Orthorhombic Rh3Ni2Al2P from first principles

The starting structure is that of Rh5Ga2As (Pbam), with the Rh on one of its sites replaced by Ni, As replaced by P, and Ga replaced by Al.

VASP relaxed the atoms and the lattice in PBE, with PBE PAW potentials (Al, P, Ni_pv, Rh_pv), a 520 eV cutoff, Gaussian smearing of 0.1 eV and 5×3×7 k-points along the computed cell's own vectors. The spins are collinear and spin–orbit coupling is left out, so no moment has an orbital part. An atom's moment is the part within a sphere round it, so the atoms' moments needn't add up to the cell's.

Computing times, on virtual CPUs of a shared Intel Xeon server
Method | k-points | Work | Runs | Total CPU time
PBE (VASP) | 5×3×7 | 1 cell of 16 atoms, relaxed | 4 | 58 min
A total includes any relaxation, mostly from another method's geometry, and further runs for band edges, spin states, other properties or references, whose cells and meshes can differ.

A machine-learned potential finds that the relaxed structure, once disturbed, distorts and gains about 9 meV per atom or more. The PBE formation energy is against the pure elements, each relaxed by the same method, and has no fitted corrections. In a test on known compounds, such values lay typically 0.05 eV per atom from measured enthalpies, and over 0.18 in one case of ten. It doesn't show whether the crystal is stable against other compounds.

Net spin moment of the 16-atom cell: PBE gives 0.00 μB
Formation energy: PBE gives −0.694 eV/atom
Volume: PBE gives 12.86 Å³ per atom

In PBE the state given has no atom with a moment of 0.1 μB or more, and no gap or one of under 0.1 eV. Its spins started with sizes of 1.5 μB on Ni. The crystal was first relaxed from a start with parallel spins, and two other patterns of signs were then tried at that geometry. Both ended with much the same moments as the first. An order that wasn't tried may lie lower. The relaxation kept the symmetry of the atoms and their starting spins. Any distortions of under 0.02 Å were then averaged out.

The crystal is orthorhombic, Pbam (No. 55), with a = 5.345 Å, b = 9.965 Å, c = 3.862 Å. These and the sites are of the conventional cell, and the computed one has 16 atoms.

Element | Site | Position | Spin moment in PBE (μB)
Al | 4h | 0.1015, 0.1539, 1/2 | 0.00
P | 2c | 0, 1/2, 0 | 0.00
Ni | 4h | 0.1583, 0.4044, 1/2 | 0.00
Rh | 4g | 0.3703, 0.2185, 0 | 0.00
Rh | 2a | 0, 0, 0 | 0.00